Relaxed structures: Li2AgBi

A uniaxial stress strained Li2AgBi along [001]. Positive strain is tensile. The atoms and the rest of the lattice relaxed, so that the only stress is the imposed one.

Li2AgBi (F-43m), +0.5% uniaxial strain along [001], relaxed in r2SCAN (VASP):
{"group": "I-4m2", "cell": {"a": 4.784, "c": 6.815}, "sites": [["Ag", "2c", 0, 0.5, 0.25], ["Bi", "2a", 0, 0, 0], ["Li", "2b", 0, 0, 0.5], ["Li", "2d", 0, 0.5, 0.75]]}

Li2AgBi (F-43m), +0.5% uniaxial strain along [001], relaxed in PBEsol (VASP):
{"group": "I-4m2", "cell": {"a": 4.743, "c": 6.757}, "sites": [["Ag", "2c", 0, 0.5, 0.25], ["Bi", "2a", 0, 0, 0], ["Li", "2b", 0, 0, 0.5], ["Li", "2d", 0, 0.5, 0.75]]}

Li2AgBi (F-43m), +1% uniaxial strain along [001], relaxed in r2SCAN (VASP):
{"group": "I-4m2", "cell": {"a": 4.773, "c": 6.848}, "sites": [["Ag", "2c", 0, 0.5, 0.25], ["Bi", "2a", 0, 0, 0], ["Li", "2b", 0, 0, 0.5], ["Li", "2d", 0, 0.5, 0.75]]}

Li2AgBi (F-43m), +1% uniaxial strain along [001], relaxed in PBEsol (VASP):
{"group": "I-4m2", "cell": {"a": 4.732, "c": 6.79}, "sites": [["Ag", "2c", 0, 0.5, 0.25], ["Bi", "2a", 0, 0, 0], ["Li", "2b", 0, 0, 0.5], ["Li", "2d", 0, 0.5, 0.75]]}

Li2AgBi (F-43m), +1.5% uniaxial strain along [001], relaxed in r2SCAN (VASP):
{"group": "I-4m2", "cell": {"a": 4.762, "c": 6.882}, "sites": [["Ag", "2c", 0, 0.5, 0.25], ["Bi", "2a", 0, 0, 0], ["Li", "2b", 0, 0, 0.5], ["Li", "2d", 0, 0.5, 0.75]]}

Li2AgBi (F-43m), +1.5% uniaxial strain along [001], relaxed in PBEsol (VASP):
{"group": "I-4m2", "cell": {"a": 4.721, "c": 6.824}, "sites": [["Ag", "2c", 0, 0.5, 0.25], ["Bi", "2a", 0, 0, 0], ["Li", "2b", 0, 0, 0.5], ["Li", "2d", 0, 0.5, 0.75]]}

Li2AgBi (F-43m), +1.5% uniaxial strain along [001], other dimensions held, relaxed in r2SCAN (VASP):
{"group": "I-4m2", "cell": {"a": 4.795, "c": 6.882}, "sites": [["Ag", "2c", 0, 0.5, 0.25], ["Bi", "2a", 0, 0, 0], ["Li", "2b", 0, 0, 0.5], ["Li", "2d", 0, 0.5, 0.75]]}

Li2AgBi (F-43m), +1.5% uniaxial strain along [001], other dimensions held, relaxed in PBEsol (VASP):
{"group": "I-4m2", "cell": {"a": 4.754, "c": 6.824}, "sites": [["Ag", "2c", 0, 0.5, 0.25], ["Bi", "2a", 0, 0, 0], ["Li", "2b", 0, 0, 0.5], ["Li", "2d", 0, 0.5, 0.75]]}
